Relaxed structures: CuBiSCl2

In CuBiSCl2, one S atom in 6 was replaced by As, Se or I. All runs used one cell of 30 atoms, in which the atoms and the lattice relaxed.

As substituting for S in CuBiSCl2 (Cmcm), 1 in 6, spin-polarized, relaxed in PBE+D3(BJ) (Quantum ESPRESSO):
{"group": "Amm2", "cell": {"a": 8.564, "b": 12.019, "c": 12.498}, "sites": [["As", "2b", 0.5, 0, 0.2763], ["Bi", "2a", 0, 0, 0.0398], ["Bi", "2b", 0.5, 0, 0.6274], ["Bi", "4d", 0, 0.1685, 0.545], ["Bi", "4e", 0.5, 0.1626, 0.1249], ["Cl", "4c", 0.1878, 0, 0.6844], ["Cl", "4c", 0.3106, 0, 0.9738], ["Cl", "8f", 0.1854, 0.1682, 0.1826], ["Cl", "8f", 0.3075, 0.1648, 0.4724], ["Cu", "4c", 0.2464, 0, 0.3442], ["Cu", "8f", 0.2551, 0.1721, 0.8399], ["S", "2a", 0, 0, 0.4015], ["S", "4d", 0, 0.1674, 0.8962], ["S", "4e", 0.5, 0.1673, 0.769]]}

Se substituting for S in CuBiSCl2 (Cmcm), 1 in 6, relaxed in PBE+D3(BJ) (Quantum ESPRESSO):
{"group": "Amm2", "cell": {"a": 8.493, "b": 12.066, "c": 12.569}, "sites": [["Bi", "2a", 0, 0, 0.0351], ["Bi", "2b", 0.5, 0, 0.624], ["Bi", "4d", 0, 0.1677, 0.5451], ["Bi", "4e", 0.5, 0.1673, 0.1244], ["Cl", "4c", 0.1867, 0, 0.6829], ["Cl", "4c", 0.3143, 0, 0.978], ["Cl", "8f", 0.1855, 0.1614, 0.1877], ["Cl", "8f", 0.3125, 0.1735, 0.4827], ["Cu", "4c", 0.2227, 0, 0.3146], ["Cu", "8f", 0.2559, 0.1726, 0.8398], ["S", "2a", 0, 0, 0.4039], ["S", "4d", 0, 0.1685, 0.8954], ["S", "4e", 0.5, 0.1662, 0.768], ["Se", "2b", 0.5, 0, 0.2791]]}

I substituting for S in CuBiSCl2 (Cmcm), 1 in 6, relaxed in PBE+D3(BJ) (Quantum ESPRESSO):
{"group": "Amm2", "cell": {"a": 8.507, "b": 12.655, "c": 12.349}, "sites": [["Bi", "2a", 0, 0, 0.0331], ["Bi", "2b", 0.5, 0, 0.6222], ["Bi", "4d", 0, 0.1735, 0.5412], ["Bi", "4e", 0.5, 0.181, 0.1248], ["Cl", "4c", 0.1891, 0, 0.6872], ["Cl", "4c", 0.3153, 0, 0.9809], ["Cl", "8f", 0.1893, 0.1597, 0.1923], ["Cl", "8f", 0.3139, 0.1789, 0.4909], ["Cu", "4c", 0.173, 0, 0.2855], ["Cu", "8f", 0.249, 0.1457, 0.8316], ["I", "2b", 0.5, 0, 0.302], ["S", "2a", 0, 0, 0.4171], ["S", "4d", 0, 0.1655, 0.8958], ["S", "4e", 0.5, 0.1607, 0.7677]]}
